Relaxed structures: Al5Ge

One point defect at a time was put into Al5Ge: Ge vacancy; Al-on-Ge antisite; B interstitial. The perfect cell has 36 atoms. Its lattice was held, and the atoms relaxed.

Al5Ge (Cmmm), relaxed in PBEsol:
{"group": "Cmmm", "cell": {"a": 4.091, "b": 12.198, "c": 3.964}, "sites": [["Al", "2a", 0, 0, 0], ["Al", "4i", 0, 0.3314, 0], ["Al", "4j", 0, 0.1695, 0.5], ["Ge", "2c", 0, 0.5, 0.5]]}

A neutral Ge vacancy in Al5Ge (Cmmm), 36-atom cell, relaxed in r2SCAN:
{"group": "Cmmm", "cell": {"a": 12.182, "b": 12.195, "c": 7.881}, "sites": [["Al", "4g", 0.1681, 0, 0], ["Al", "4h", 0.174, 0, 0.5], ["Al", "4k", 0, 0, 0.2581], ["Al", "8n", 0, 0.3397, 0.2374], ["Al", "8o", 0.1655, 0.5, 0.243], ["Al", "8p", 0.1699, 0.3346, 0], ["Al", "8q", 0.1677, 0.3346, 0.5], ["Al", "16r", 0.1682, 0.167, 0.2511], ["Ge", "2c", 0, 0.5, 0.5], ["Ge", "4i", 0, 0.1643, 0], ["Ge", "4j", 0, 0.1732, 0.5]]}

A neutral Ge vacancy in Al5Ge (Cmmm), 36-atom cell, relaxed in PBEsol:
{"group": "Cmmm", "cell": {"a": 12.198, "b": 12.272, "c": 7.927}, "sites": [["Al", "4g", 0.1675, 0, 0], ["Al", "4h", 0.1739, 0, 0.5], ["Al", "4k", 0, 0, 0.2588], ["Al", "8n", 0, 0.3397, 0.2376], ["Al", "8o", 0.1646, 0.5, 0.2422], ["Al", "8p", 0.1694, 0.3347, 0], ["Al", "8q", 0.1672, 0.335, 0.5], ["Al", "16r", 0.1677, 0.1671, 0.2512], ["Ge", "2c", 0, 0.5, 0.5], ["Ge", "4i", 0, 0.1646, 0], ["Ge", "4j", 0, 0.1737, 0.5]]}

A neutral Al-on-Ge antisite in Al5Ge (Cmmm), 36-atom cell, relaxed in r2SCAN:
{"group": "Cmmm", "cell": {"a": 12.182, "b": 12.195, "c": 7.881}, "sites": [["Al", "2b", 0, 0.5, 0], ["Al", "4g", 0.1697, 0, 0], ["Al", "4h", 0.1711, 0, 0.5], ["Al", "4k", 0, 0, 0.252], ["Al", "8n", 0, 0.3349, 0.2476], ["Al", "8o", 0.1672, 0.5, 0.2481], ["Al", "8p", 0.1686, 0.3346, 0], ["Al", "8q", 0.1691, 0.3332, 0.5], ["Al", "16r", 0.1691, 0.1666, 0.2497], ["Ge", "2c", 0, 0.5, 0.5], ["Ge", "4i", 0, 0.166, 0], ["Ge", "4j", 0, 0.1667, 0.5]]}

A neutral Al-on-Ge antisite in Al5Ge (Cmmm), 36-atom cell, relaxed in PBEsol:
{"group": "Cmmm", "cell": {"a": 12.198, "b": 12.272, "c": 7.927}, "sites": [["Al", "2b", 0, 0.5, 0], ["Al", "4g", 0.1691, 0, 0], ["Al", "4h", 0.1704, 0, 0.5], ["Al", "4k", 0, 0, 0.2515], ["Al", "8n", 0, 0.3347, 0.248], ["Al", "8o", 0.167, 0.5, 0.2482], ["Al", "8p", 0.1684, 0.3345, 0], ["Al", "8q", 0.1688, 0.3334, 0.5], ["Al", "16r", 0.1685, 0.1667, 0.2496], ["Ge", "2c", 0, 0.5, 0.5], ["Ge", "4i", 0, 0.1663, 0], ["Ge", "4j", 0, 0.1668, 0.5]]}

A neutral B interstitial in Al5Ge (Cmmm), 36-atom cell, relaxed in r2SCAN:
{"group": "Amm2", "cell": {"a": 7.881, "b": 12.195, "c": 12.182}, "sites": [["Al", "2a", 0, 0, 0.3155], ["Al", "2a", 0, 0, 0.6659], ["Al", "2a", 0, 0, 0.9986], ["Al", "2b", 0.5, 0, 0.3284], ["Al", "2b", 0.5, 0, 0.6678], ["Al", "2b", 0.5, 0, 0.9984], ["Al", "4c", 0.2504, 0, 0.1588], ["Al", "4c", 0.2688, 0, 0.5012], ["Al", "4d", 0, 0.1654, 0.828], ["Al", "4d", 0, 0.1678, 0.1595], ["Al", "4d", 0, 0.175, 0.4964], ["Al", "4e", 0.5, 0.1641, 0.1594], ["Al", "4e", 0.5, 0.1665, 0.8319], ["Al", "4e", 0.5, 0.1701, 0.4985], ["Al", "8f", 0.2498, 0.1657, 0.9986], ["Al", "8f", 0.2545, 0.1695, 0.6619], ["B", "2a", 0, 0, 0.4881], ["Ge", "4c", 0.2508, 0, 0.8318], ["Ge", "8f", 0.2517, 0.1715, 0.3245]]}

A neutral B interstitial in Al5Ge (Cmmm), 36-atom cell, relaxed in PBEsol:
{"group": "Amm2", "cell": {"a": 7.927, "b": 12.272, "c": 12.198}, "sites": [["Al", "2a", 0, 0, 0.3169], ["Al", "2a", 0, 0, 0.6684], ["Al", "2a", 0, 0, 0.9975], ["Al", "2b", 0.5, 0, 0.3275], ["Al", "2b", 0.5, 0, 0.6676], ["Al", "2b", 0.5, 0, 0.998], ["Al", "4c", 0.25, 0, 0.1591], ["Al", "4c", 0.2691, 0, 0.4997], ["Al", "4d", 0, 0.166, 0.828], ["Al", "4d", 0, 0.1676, 0.1598], ["Al", "4d", 0, 0.175, 0.4958], ["Al", "4e", 0.5, 0.1644, 0.1599], ["Al", "4e", 0.5, 0.1665, 0.8315], ["Al", "4e", 0.5, 0.1701, 0.4976], ["Al", "8f", 0.2499, 0.1657, 0.998], ["Al", "8f", 0.2545, 0.1696, 0.6621], ["B", "2a", 0, 0, 0.4911], ["Ge", "4c", 0.2514, 0, 0.8314], ["Ge", "8f", 0.2511, 0.1706, 0.3251]]}
